Ti3PtS6Se2 (P3m1)

Ti3PtS6Se2 was modelled from Sn3PtS6Se2 (P3m1; itself made from SnS2 by substitution) by replacing Sn by Ti.

How was it computed?
The geometry is from r2SCAN+D3(BJ) (VASP, 450 eV cutoff) under symmetry constraints. Values from rev-vdW-DF2 (VASP) follow a separate relaxation.

Computing times, on virtual CPUs of a shared Intel Xeon server
Method | k-points | One run
r2SCAN+D3(BJ) (VASP) | 10×10×2 | 9.4 min on 2 CPUs
rev-vdW-DF2 (VASP) | 10×10×2 | 6.9 min on 8 CPUs
r2SCAN+rVV10 (VASP) | 10×10×2 | 30 min on 2 CPUs
HSE06+D3(BJ) (VASP) | 10×10×2 | 36 min on 16 CPUs
One run is the wall time to compute the 12-atom cell from scratch, at fixed geometry with those k-points, plus any analysis of its bands, orbitals and charges, which differs between methods. HSE06+D3(BJ) (VASP) takes its exact exchange from every second k-point along each axis.

The formation energy's elemental references include the S8 molecule. The density of states is a broadened average over interpolated bands, and can be 20% or more from the value at the Fermi level itself.

Where are the atoms?
data_Ti3PtS6Se2
_symmetry_space_group_name_H-M 'P3m1'
_symmetry_Int_Tables_number 156
_cell_length_a 3.477
_cell_length_b 3.477
_cell_length_c 23.186
_cell_angle_alpha 90
_cell_angle_beta 90
_cell_angle_gamma 120
loop_
_atom_site_label
_atom_site_fract_x
_atom_site_fract_y
_atom_site_fract_z
S1 0.3333 0.6667 0.9992
S2 0.3333 0.6667 0.2498
S3 0 0 0.8739
S4 0.6667 0.3333 0.6269
S5 0.3333 0.6667 0.5081
S6 0.3333 0.6667 0.7552
Se1 0 0 0.3759
Se2 0.6667 0.3333 0.1163
Ti1 0.6667 0.3333 0.3076
Ti2 0.6667 0.3333 0.8147
Ti3 0 0 0.5678
Pt1 0 0 0.0546

What does the calculation predict?
Property | r2SCAN+D3(BJ) | rev-vdW-DF2
Formation energy (eV/atom) | −1.245 | −1.141
Volume per atom (Å³) | 20.23 | 20.12
Density of states within 0.4 eV of E_F (states/eV per atom) | 0.24 | 0.33

It has no band gap in r2SCAN+D3(BJ), and the states at the Fermi level are mainly Ti d.